Crystal record: B5N2P2Sb (R3m)

This crystal was built from Ga5N2P2Sb (R3m; itself made from GaP by substitution) by replacing Ga by B.

r2SCAN: meta-GGA DFT (VASP), gave the structure
SevenNet-0: machine-learned potential, relaxed for itself

Computing times, on virtual CPUs of a shared Intel Xeon server
Method | k-points | One run
r2SCAN (VASP) | 11×11×11 | 4.4 min on 2 CPUs
mBEEF (VASP) | 11×11×11 | 4.2 min on 2 CPUs
HSE06 (VASP) | 10×10×10 | 1.8 h on 16 CPUs
SevenNet-0 | n/a | under 1 s on 1 CPU
One run is the wall time to compute the 10-atom cell from scratch, at fixed geometry with those k-points, plus any analysis of its bands, orbitals and charges, which differs between methods. HSE06 (VASP) takes its exact exchange from every second k-point along each axis.

A machine-learned potential finds that this structure, once disturbed, distorts and gains at least 257 meV per atom. In a related crystal, the density of states at E_F still moved on a denser k-mesh. The formation energy's elemental references include orthorhombic P. The density of states is a broadened average over interpolated bands, and can be 20% or more from the value at the Fermi level itself.

The crystal is trigonal (R3m). Its primitive cell in extended XYZ format, in Å:
10
Lattice="-1.5327 2.6547 0 1.5327 2.6547 0 -1.5327 -0.8849 -12.9303" pbc="T T T"
N -1.533 2.655 -6.064
N 0 3.54 -0.534
P 0 1.77 -11.015
P -1.533 0.885 -8.381
B -1.533 2.655 -0.026
B -1.533 0.885 -10.334
B -1.533 2.655 -7.662
B 0 1.77 -5.605
B 0 3.54 -2.048
Sb 0 1.77 -3.284

Formation energy (eV/atom): r2SCAN gives 0.139, SevenNet-0 gives 0.033
Volume per atom (Å³): r2SCAN gives 10.52, SevenNet-0 gives 10.27
Density of states at E_F (states/eV per atom): r2SCAN gives 0.13

It has no band gap in r2SCAN. It has none in HSE06 either.

At 0 K, SevenNet-0 finds it unstable, with imaginary vibration at the zone centre (down to 305i cm⁻¹). In r2SCAN it is unstable against its elements.